Relaxed structures: C4H8N2O2S

In C4H8N2O2S, every S atom was replaced by Se or Te. Each began in the structure of C4H8N2O2S, and the atoms and the lattice relaxed within its symmetry.

C4H8N2O2S (P-1), relaxed in HSE06+D3 (VASP):
{"group": "P-1", "cell": {"a": 5.725, "b": 7.11, "c": 8.693, "alpha": 73.73, "beta": 89.86, "gamma": 73.05}, "sites": [["C", "2i", 0.0028, 0.9931, 0.7407], ["C", "2i", 0.2739, 0.3793, 0.8793], ["C", "2i", 0.4441, 0.7747, 0.4751], ["C", "2i", 0.4794, 0.752, 0.3213], ["H", "2i", 0.0554, 0.13, 0.2824], ["H", "2i", 0.0631, 0.0836, 0.6343], ["H", "2i", 0.079, 0.4525, 0.8811], ["H", "2i", 0.1556, 0.9269, 0.8332], ["H", "2i", 0.1668, 0.4097, 0.638], ["H", "2i", 0.2647, 0.8346, 0.5107], ["H", "2i", 0.3316, 0.2351, 0.9765], ["H", "2i", 0.3746, 0.481, 0.8982], ["N", "2i", 0.31, 0.3445, 0.7239], ["N", "2i", 0.3732, 0.2845, 0.4058], ["O", "2i", 0.1526, 0.3506, 0.4341], ["O", "2i", 0.425, 0.2698, 0.2694], ["S", "2i", 0.2332, 0.8476, 0.1765]]}

C4H8N2O2S (P-1), relaxed in rVV10 (our DFT code):
{"group": "P-1", "cell": {"a": 5.684, "b": 6.991, "c": 8.656, "alpha": 73.34, "beta": 89.73, "gamma": 74.07}, "sites": [["C", "2i", 0.0094, 0.9875, 0.7421], ["C", "2i", 0.2733, 0.3794, 0.8849], ["C", "2i", 0.4426, 0.7744, 0.4754], ["C", "2i", 0.4776, 0.7522, 0.3194], ["H", "2i", 0.0551, 0.1378, 0.2786], ["H", "2i", 0.0686, 0.0805, 0.6325], ["H", "2i", 0.0769, 0.4518, 0.8871], ["H", "2i", 0.1639, 0.4089, 0.6405], ["H", "2i", 0.1644, 0.9215, 0.8345], ["H", "2i", 0.2618, 0.833, 0.5121], ["H", "2i", 0.3316, 0.2322, 0.9835], ["H", "2i", 0.3765, 0.4848, 0.9021], ["N", "2i", 0.3092, 0.3438, 0.7272], ["N", "2i", 0.3728, 0.2849, 0.4039], ["O", "2i", 0.1469, 0.3505, 0.4334], ["O", "2i", 0.4252, 0.2715, 0.2636], ["S", "2i", 0.2263, 0.847, 0.1728]]}

C4H8N2O2S (P-1), relaxed in r2SCAN+D3(BJ) (our DFT code):
{"group": "P-1", "cell": {"a": 5.659, "b": 6.975, "c": 8.672, "alpha": 106.17, "beta": 90.12, "gamma": 105.88}, "sites": [["C", "2i", 0.0079, 0.0088, 0.7403], ["C", "2i", 0.2745, 0.6203, 0.8809], ["C", "2i", 0.4421, 0.2251, 0.4752], ["C", "2i", 0.4772, 0.2483, 0.3209], ["H", "2i", 0.0555, 0.8673, 0.2832], ["H", "2i", 0.0684, 0.9157, 0.6336], ["H", "2i", 0.0789, 0.5465, 0.8818], ["H", "2i", 0.1618, 0.0757, 0.8325], ["H", "2i", 0.1669, 0.5904, 0.6382], ["H", "2i", 0.2623, 0.1643, 0.511], ["H", "2i", 0.33, 0.7668, 0.9775], ["H", "2i", 0.379, 0.5176, 0.9005], ["N", "2i", 0.3107, 0.655, 0.7245], ["N", "2i", 0.3733, 0.7139, 0.4045], ["O", "2i", 0.1511, 0.6451, 0.4325], ["O", "2i", 0.4248, 0.7295, 0.2676], ["S", "2i", 0.2278, 0.153, 0.175]]}

C4H8N2O2S (P-1), relaxed in r2SCAN+D4 (our DFT code):
{"group": "P-1", "cell": {"a": 5.686, "b": 6.993, "c": 8.692, "alpha": 105.9, "beta": 90.3, "gamma": 106.02}, "sites": [["C", "2i", 0.0068, 0.0067, 0.7392], ["C", "2i", 0.2753, 0.619, 0.8793], ["C", "2i", 0.4426, 0.2249, 0.4754], ["C", "2i", 0.4772, 0.2488, 0.3216], ["H", "2i", 0.0552, 0.8697, 0.2852], ["H", "2i", 0.0665, 0.9134, 0.6333], ["H", "2i", 0.0808, 0.5432, 0.8795], ["H", "2i", 0.1602, 0.0735, 0.8313], ["H", "2i", 0.1682, 0.5902, 0.6371], ["H", "2i", 0.2637, 0.1631, 0.5108], ["H", "2i", 0.3286, 0.765, 0.9755], ["H", "2i", 0.3811, 0.5182, 0.8999], ["N", "2i", 0.3114, 0.6541, 0.7234], ["N", "2i", 0.3734, 0.714, 0.4046], ["O", "2i", 0.1523, 0.6441, 0.4321], ["O", "2i", 0.4245, 0.7308, 0.2683], ["S", "2i", 0.2289, 0.1537, 0.1759]]}

C4H8N2O2Se (P-1), relaxed in rVV10 (our DFT code):
{"group": "P-1", "cell": {"a": 5.87, "b": 6.997, "c": 8.634, "alpha": 74.65, "beta": 89.94, "gamma": 74.07}, "sites": [["C", "2i", 0.0148, 0.994, 0.7267], ["C", "2i", 0.2698, 0.3981, 0.8803], ["C", "2i", 0.4549, 0.7727, 0.4761], ["C", "2i", 0.4907, 0.7433, 0.3221], ["H", "2i", 0.0482, 0.1317, 0.2932], ["H", "2i", 0.0529, 0.0952, 0.6156], ["H", "2i", 0.0808, 0.4756, 0.8816], ["H", "2i", 0.1617, 0.4132, 0.6392], ["H", "2i", 0.1745, 0.9323, 0.8101], ["H", "2i", 0.2803, 0.8378, 0.5112], ["H", "2i", 0.3211, 0.2553, 0.9801], ["H", "2i", 0.3745, 0.5014, 0.8956], ["N", "2i", 0.3034, 0.3537, 0.7246], ["N", "2i", 0.3677, 0.2852, 0.4024], ["O", "2i", 0.1494, 0.357, 0.4303], ["O", "2i", 0.4196, 0.2649, 0.2634], ["Se", "2i", 0.2237, 0.8397, 0.164]]}

C4H8N2O2Se (P-1), relaxed in r2SCAN+D3(BJ) (our DFT code):
{"group": "P-1", "cell": {"a": 5.816, "b": 6.989, "c": 8.656, "alpha": 104.4, "beta": 90.57, "gamma": 105.78}, "sites": [["C", "2i", 0.0132, 0.0011, 0.7258], ["C", "2i", 0.2709, 0.5997, 0.8762], ["C", "2i", 0.4545, 0.2267, 0.4756], ["C", "2i", 0.4898, 0.2575, 0.3233], ["H", "2i", 0.0485, 0.8743, 0.2972], ["H", "2i", 0.0531, 0.901, 0.6181], ["H", "2i", 0.0822, 0.5203, 0.8759], ["H", "2i", 0.164, 0.5854, 0.6369], ["H", "2i", 0.1724, 0.0628, 0.8094], ["H", "2i", 0.2805, 0.1598, 0.51], ["H", "2i", 0.3186, 0.7408, 0.9736], ["H", "2i", 0.3784, 0.4998, 0.8943], ["N", "2i", 0.3048, 0.6442, 0.722], ["N", "2i", 0.367, 0.7145, 0.4038], ["O", "2i", 0.1514, 0.6411, 0.4308], ["O", "2i", 0.4175, 0.7364, 0.2681], ["Se", "2i", 0.2256, 0.1604, 0.1666]]}

C4H8N2O2Se (P-1), relaxed in r2SCAN+D4 (our DFT code):
{"group": "P-1", "cell": {"a": 5.842, "b": 7.023, "c": 8.666, "alpha": 104.38, "beta": 90.48, "gamma": 105.94}, "sites": [["C", "2i", 0.011, 0.9995, 0.7251], ["C", "2i", 0.2701, 0.5991, 0.8752], ["C", "2i", 0.4554, 0.2267, 0.4758], ["C", "2i", 0.4908, 0.2579, 0.3239], ["H", "2i", 0.0501, 0.8765, 0.2981], ["H", "2i", 0.051, 0.9, 0.6175], ["H", "2i", 0.0819, 0.5201, 0.875], ["H", "2i", 0.1641, 0.5857, 0.6364], ["H", "2i", 0.1694, 0.0612, 0.8086], ["H", "2i", 0.2819, 0.1596, 0.5101], ["H", "2i", 0.3181, 0.7393, 0.9727], ["H", "2i", 0.3766, 0.4993, 0.8931], ["N", "2i", 0.3042, 0.644, 0.7214], ["N", "2i", 0.3669, 0.7146, 0.4038], ["O", "2i", 0.1521, 0.6407, 0.4305], ["O", "2i", 0.4176, 0.7372, 0.2684], ["Se", "2i", 0.2276, 0.1616, 0.1675]]}

C4H8N2O2Te (P-1), relaxed in rVV10 (our DFT code):
{"group": "P-1", "cell": {"a": 6.06, "b": 7.047, "c": 8.64, "alpha": 102.96, "beta": 90.01, "gamma": 105.54}, "sites": [["C", "2i", 0.0206, 0.9931, 0.7067], ["C", "2i", 0.263, 0.5676, 0.8713], ["C", "2i", 0.4702, 0.2279, 0.4753], ["C", "2i", 0.4933, 0.7307, 0.6755], ["H", "2i", 0.0364, 0.8866, 0.5965], ["H", "2i", 0.0374, 0.8794, 0.3131], ["H", "2i", 0.0826, 0.4834, 0.871], ["H", "2i", 0.1588, 0.5753, 0.6362], ["H", "2i", 0.1852, 0.0474, 0.7767], ["H", "2i", 0.3026, 0.1526, 0.5075], ["H", "2i", 0.3032, 0.7, 0.9731], ["H", "2i", 0.372, 0.4683, 0.8827], ["N", "2i", 0.2947, 0.6281, 0.7202], ["N", "2i", 0.3621, 0.7176, 0.4025], ["O", "2i", 0.152, 0.6359, 0.4274], ["O", "2i", 0.4149, 0.7505, 0.2665], ["Te", "2i", 0.2209, 0.1699, 0.1522]]}

C4H8N2O2Te (P-1), relaxed in r2SCAN+D3(BJ) (our DFT code):
{"group": "P-1", "cell": {"a": 6.0, "b": 7.038, "c": 8.676, "alpha": 101.83, "beta": 90.76, "gamma": 105.26}, "sites": [["C", "2i", 0.0187, 0.9874, 0.7067], ["C", "2i", 0.2651, 0.5634, 0.8674], ["C", "2i", 0.4702, 0.2277, 0.4739], ["C", "2i", 0.4943, 0.7288, 0.6749], ["H", "2i", 0.0363, 0.8823, 0.5998], ["H", "2i", 0.0387, 0.8863, 0.3163], ["H", "2i", 0.0847, 0.4792, 0.8664], ["H", "2i", 0.1612, 0.5729, 0.6345], ["H", "2i", 0.1834, 0.0414, 0.7769], ["H", "2i", 0.3037, 0.6935, 0.9669], ["H", "2i", 0.3038, 0.1501, 0.5054], ["H", "2i", 0.3756, 0.4658, 0.8808], ["N", "2i", 0.2964, 0.6249, 0.7181], ["N", "2i", 0.3609, 0.7169, 0.4051], ["O", "2i", 0.1541, 0.6331, 0.4289], ["O", "2i", 0.4118, 0.7519, 0.2725], ["Te", "2i", 0.2222, 0.1716, 0.1545]]}

C4H8N2O2Te (P-1), relaxed in r2SCAN+D4 (our DFT code):
{"group": "P-1", "cell": {"a": 6.022, "b": 7.089, "c": 8.696, "alpha": 101.93, "beta": 90.93, "gamma": 105.52}, "sites": [["C", "2i", 0.0187, 0.9875, 0.7064], ["C", "2i", 0.267, 0.5643, 0.8662], ["C", "2i", 0.4707, 0.2276, 0.4741], ["C", "2i", 0.4948, 0.7289, 0.6743], ["H", "2i", 0.0363, 0.8837, 0.5994], ["H", "2i", 0.0393, 0.8875, 0.3162], ["H", "2i", 0.0866, 0.4814, 0.8656], ["H", "2i", 0.1618, 0.5743, 0.6341], ["H", "2i", 0.1831, 0.0421, 0.7768], ["H", "2i", 0.3047, 0.1505, 0.5056], ["H", "2i", 0.3078, 0.6936, 0.9659], ["H", "2i", 0.3759, 0.4664, 0.8788], ["N", "2i", 0.2974, 0.6257, 0.7174], ["N", "2i", 0.3596, 0.7176, 0.4053], ["O", "2i", 0.1533, 0.6344, 0.4292], ["O", "2i", 0.4095, 0.7526, 0.2732], ["Te", "2i", 0.2206, 0.1725, 0.1559]]}
